Relaxed structures: ZnGaNO

One point defect at a time was put into ZnGaNO: Ga-on-Zn antisite; Zn-on-Ga antisite. The perfect cell has 32 atoms. Its lattice was held, and the atoms relaxed.

A neutral Ga-on-Zn antisite in ZnGaNO (Pmc21), 32-atom cell, relaxed in r2SCAN (VASP):
32
Lattice="0 5.6056 5.2114 0 -5.6056 5.2114 6.4169 0 5.2114" pbc="T T T"
Zn 0 -0.863 2.617
N 0 1.013 3.237
O 1.593 -1.946 3.339
Ga 0 -4.718 5.227
Zn 3.165 0.848 5.212
Zn 0 0.858 5.209
Ga 1.596 -1.834 5.273
Ga 1.613 3.766 5.275
N 3.2 -1.032 5.849
N 0 4.664 5.815
O 1.528 -3.707 5.916
N 0 -1.015 5.856
O 4.889 1.899 5.916
O 1.581 1.965 5.967
Zn 0 -0.869 7.822
Zn 3.206 -0.864 7.821
Zn 3.211 4.742 7.821
Ga 1.601 -3.766 7.903
Ga 4.803 -3.754 7.896
Ga 4.816 1.84 7.903
Ga 1.614 1.851 7.896
N 3.206 -4.588 8.45
N 3.21 1.018 8.45
N 0 1.019 8.523
O 1.599 -1.951 8.555
O 4.824 -1.946 8.55
O 4.818 3.654 8.555
Zn 3.252 0.848 10.424
Ga 4.821 -1.834 10.485
Ga 4.804 3.766 10.486
N 3.217 -1.032 11.06
O 4.836 1.965 11.179

A neutral Ga-on-Zn antisite in ZnGaNO (Pmc21), 32-atom cell, relaxed in PBEsol (Quantum ESPRESSO):
32
Lattice="0 5.5815 5.2053 0 -5.5815 5.2053 6.405 0 5.2053" pbc="T T T"
Zn 0 -0.858 2.609
N 0 1.005 3.236
O 1.59 -1.93 3.332
Ga 0 -4.699 5.22
Zn 3.162 0.843 5.204
Zn 0 0.852 5.199
Ga 1.594 -1.824 5.267
Ga 1.611 3.75 5.27
N 3.195 -1.023 5.847
N 0 4.641 5.814
O 1.532 -3.695 5.909
N 0 -1.007 5.855
O 4.873 1.886 5.909
O 1.58 1.948 5.958
Zn 0 -0.863 7.81
Zn 3.2 -0.858 7.808
Zn 3.205 4.724 7.808
Ga 1.599 -3.75 7.895
Ga 4.794 -3.74 7.887
Ga 1.611 1.841 7.887
Ga 4.806 1.831 7.895
N 3.201 -4.572 8.446
N 3.204 1.009 8.446
O 1.597 -1.935 8.543
O 4.815 -1.93 8.537
N 0 1.011 8.513
O 4.808 3.647 8.543
Zn 3.243 0.843 10.409
Ga 4.811 -1.824 10.472
Ga 4.794 3.75 10.475
N 3.21 -1.023 11.052
O 4.825 1.948 11.163

A neutral Zn-on-Ga antisite in ZnGaNO (Pmc21), 32-atom cell, spin-polarized, relaxed in r2SCAN (VASP):
32
Lattice="0 5.6056 5.2114 0 -5.6056 5.2114 6.4169 0 5.2114" pbc="T T T"
O 1.604 -1.936 3.333
Zn 0.014 -4.744 5.212
Zn 0.004 0.868 5.232
Zn 3.204 0.868 5.232
Ga 1.604 -1.863 5.278
Ga 1.604 3.774 5.27
N 0.004 -1.019 5.842
N 3.204 -1.019 5.842
O 1.604 -3.67 5.874
O 1.604 1.957 5.954
O 4.818 1.952 5.957
Zn 0.018 -0.865 7.825
Zn 3.191 -0.865 7.825
Zn 6.41 -0.854 7.813
Zn 3.215 4.751 7.813
Zn 1.604 -3.771 7.897
Ga 4.815 -3.769 7.894
Ga 4.81 1.837 7.894
Ga 1.604 1.858 7.891
N 0.008 1.019 8.443
N 3.201 1.019 8.443
N 3.26 -4.63 8.491
N 6.366 0.976 8.491
O 4.807 -1.955 8.555
O 1.604 -1.877 8.575
O 4.819 3.65 8.555
Zn 3.194 0.862 10.423
Ga 4.814 -1.841 10.492
Ga 4.812 3.764 10.492
N 3.213 -1.018 11.058
N 6.412 4.587 11.058
O 4.807 1.952 11.169

A neutral Zn-on-Ga antisite in ZnGaNO (Pmc21), 32-atom cell, spin-polarized, relaxed in PBEsol (Quantum ESPRESSO):
32
Lattice="0 5.5815 5.2053 0 -5.5815 5.2053 6.405 0 5.2053" pbc="T T T"
O 1.601 -1.916 3.328
Zn 0.013 -4.724 5.201
Zn 0.001 0.857 5.213
Zn 3.201 0.857 5.213
Ga 1.601 -1.855 5.278
Ga 1.601 3.756 5.263
N 0.005 -1.012 5.846
N 3.198 -1.012 5.846
O 1.601 -3.664 5.864
O 1.601 1.939 5.944
O 4.809 1.935 5.948
Zn 0.02 -0.861 7.814
Zn 3.182 -0.861 7.814
Zn 6.399 -0.841 7.801
Zn 3.209 4.74 7.801
Zn 1.601 -3.775 7.889
Ga 4.806 -3.752 7.886
Ga 1.601 1.85 7.881
Ga 4.801 1.829 7.886
N 0.009 1.012 8.438
N 3.194 1.012 8.438
N 3.251 -4.603 8.479
O 4.801 -1.935 8.545
N 6.356 0.979 8.479
O 4.807 3.646 8.545
O 1.601 -1.87 8.564
Zn 3.189 0.857 10.406
Ga 4.807 -1.833 10.483
Ga 4.801 3.749 10.483
N 3.207 -1.01 11.051
N 6.401 4.572 11.051
O 4.799 1.935 11.153
